Relaxed structures: CrAsSe

Films of CrAsSe with (001) faces were cut to different thicknesses. Each has the bulk's composition, and bare surfaces. The in-plane lattice was held at the bulk's, and all atoms relaxed.

The (001) surface of CrAsSe (P213), 6.0 Å film, spin-polarized, relaxed in PBEsol:
12
Lattice="6.026 0 0 0 6.026 0 0 0 17.4473" pbc="T T F"
Se 4.179 3.729 6.747
As 5.458 0.981 6.954
Se 1.072 5.213 7.231
Cr 3.371 5.902 7.491
As 2.482 2.193 7.654
Cr 0.156 3.073 8.109
Cr 5.87 0.06 9.339
As 3.544 5.206 9.794
Cr 2.655 2.889 9.957
Se 4.954 2.2 10.216
As 0.568 3.994 10.493
Se 1.847 0.716 10.701

The (001) surface of CrAsSe (P213), 6.0 Å film, spin-polarized, relaxed in r2SCAN:
12
Lattice="6.1263 0 0 0 6.1263 0 0 0 17.4473" pbc="T T F"
Se 4.155 3.779 6.703
As 5.563 0.945 6.967
Se 1.039 5.299 7.093
Cr 3.37 6.023 7.397
As 2.549 2.272 7.696
Cr 0.151 3.125 8.023
Cr 5.975 0.062 9.424
As 3.577 5.335 9.752
Cr 2.756 2.959 10.05
Se 5.087 2.236 10.355
As 0.563 4.008 10.481
Se 1.972 0.716 10.745

The (001) surface of CrAsSe (P213), 9.0 Å film, spin-polarized, relaxed in PBEsol:
18
Lattice="6.026 0 0 0 6.026 0 0 0 20.4604" pbc="T T F"
Se 3.757 3.878 6.536
As 5.199 0.964 6.585
Cr 3.076 0.067 7.366
Cr 5.983 3.096 7.392
Se 0.69 5.458 7.789
As 2.326 2.407 7.875
As 3.75 5.285 9.542
Se 5.333 2.302 9.569
Cr 3.014 3.023 10.239
Cr 0.001 6.016 10.221
Se 2.32 0.711 10.891
As 0.737 3.754 10.919
As 5.339 0.606 12.585
Se 3.703 3.581 12.672
Cr 0.063 2.946 13.094
Cr 2.97 5.943 13.069
As 2.186 2.049 13.876
Se 0.744 5.161 13.924

The (001) surface of CrAsSe (P213), 9.0 Å film, spin-polarized, relaxed in r2SCAN:
18
Lattice="6.1263 0 0 0 6.1263 0 0 0 20.4604" pbc="T T F"
As 5.337 0.919 6.493
Se 3.786 3.897 6.477
Cr 3.145 0.056 7.315
Cr 6.076 3.109 7.332
Se 0.685 5.537 7.739
As 2.377 2.443 7.822
Se 5.429 2.356 9.577
As 3.792 5.394 9.553
Cr 3.053 3.08 10.226
Cr 6.116 6.11 10.234
Se 2.366 0.707 10.883
As 0.729 3.795 10.908
As 5.44 0.62 12.638
Se 3.748 3.652 12.721
Cr 0.082 3.007 13.146
Cr 3.013 6.081 13.128
As 2.274 2.144 13.968
Se 0.722 5.293 13.983

The (001) surface of CrAsSe (P213), 12.1 Å film, spin-polarized, relaxed in PBEsol:
24
Lattice="6.026 0 0 0 6.026 0 0 0 23.4734" pbc="T T F"
Se 3.742 3.808 6.534
As 5.199 0.886 6.584
Cr 5.967 3.023 7.381
Cr 3.067 6.021 7.356
Se 0.683 5.384 7.8
As 2.304 2.328 7.858
Se 5.321 2.258 9.575
As 3.736 5.24 9.552
Cr 2.974 2.959 10.203
Cr 0.016 5.956 10.205
Se 2.32 0.641 10.936
As 0.708 3.677 10.971
As 5.318 0.664 12.503
Se 3.706 3.654 12.537
Cr 6.01 2.943 13.269
Cr 3.052 5.972 13.271
As 2.29 2.227 13.922
Se 0.705 5.271 13.899
As 3.722 5.341 15.616
Se 5.343 2.371 15.673
Cr 0.059 0.01 16.093
Cr 2.959 3.008 16.117
Se 2.284 0.795 16.94
As 0.827 3.899 16.89

The (001) surface of CrAsSe (P213), 12.1 Å film, spin-polarized, relaxed in r2SCAN:
24
Lattice="6.1263 0 0 0 6.1263 0 0 0 23.4734" pbc="T T F"
As 5.333 0.859 6.468
Se 3.773 3.845 6.45
Cr 3.136 0.001 7.285
Cr 6.061 3.053 7.301
Se 0.678 5.482 7.725
As 2.356 2.381 7.779
As 3.781 5.357 9.532
Se 5.421 2.32 9.556
Cr 3.017 3.026 10.165
Cr 0.007 6.06 10.188
Se 2.375 0.646 10.901
As 0.702 3.731 10.932
As 5.425 0.668 12.542
Se 3.752 3.709 12.572
Cr 6.119 2.996 13.286
Cr 3.109 6.09 13.308
As 2.345 2.293 13.941
Se 0.706 5.383 13.917
Se 5.448 2.418 15.749
As 3.771 5.444 15.695
Cr 2.991 3.064 16.189
Cr 0.066 6.116 16.173
Se 2.354 0.782 17.023
As 0.793 3.922 17.005
